Hexagonal RuCrCN from first principles

This crystal was modelled from RuMoCN (P-6m2; itself made from MoN by substitution) by replacing Mo by Cr.

Method
The geometry is from PBEsol (VASP, 520 eV cutoff) under symmetry constraints. Values from the machine-learned potential PET-OMat-S follow a separate relaxation.

Computing times, on virtual CPUs of a shared server
Method | k-points | One run
PBEsol (VASP) | 14×14×3 | 98 s on 1 CPU
LAK (VASP) | 14×14×3 | 4.4 min on 1 CPU
PET-OMat-S | n/a | under 1 s on 1 CPU
One run is the wall time to compute the 8-atom cell from scratch, at fixed geometry with those k-points, plus any analysis of its bands, orbitals and charges, which differs between methods.

A machine-learned potential finds that this structure, once disturbed, distorts and gains at least 47 meV per atom. The density of states is a broadened average over interpolated bands, and can be 20% or more from the value at the Fermi level itself. The properties listed below are for a state with no moment on Cr. The formation energy's elemental references include diamond-cubic C.

Structure
data_RuCrCN
_symmetry_space_group_name_H-M 'P-6m2'
_symmetry_Int_Tables_number 187
_cell_length_a 2.767
_cell_length_b 2.767
_cell_length_c 10.631
_cell_angle_alpha 90
_cell_angle_beta 90
_cell_angle_gamma 120
loop_
_atom_site_label
_atom_site_fract_x
_atom_site_fract_y
_atom_site_fract_z
C1 0 0 0.1295
N1 0.3333 0.6667 0.3577
Cr1 0.6667 0.3333 0.2507
Ru1 0.6667 0.3333 0
Ru2 0.6667 0.3333 0.5

Stability
At 0 K, PET-OMat-S finds it unstable, with imaginary vibration at the zone centre (down to 129i cm⁻¹). In PBEsol it is unstable against its elements.

Properties
Formation energy (eV/atom): PBEsol gives 0.094, PET-OMat-S gives 0.192
Volume per atom (Å³): PBEsol gives 8.81, PET-OMat-S gives 9.06
Density of states at E_F (states/eV per atom): PBEsol gives 0.62

It has no band gap in PBEsol, and the states at the Fermi level are mainly Ru d and Cr d.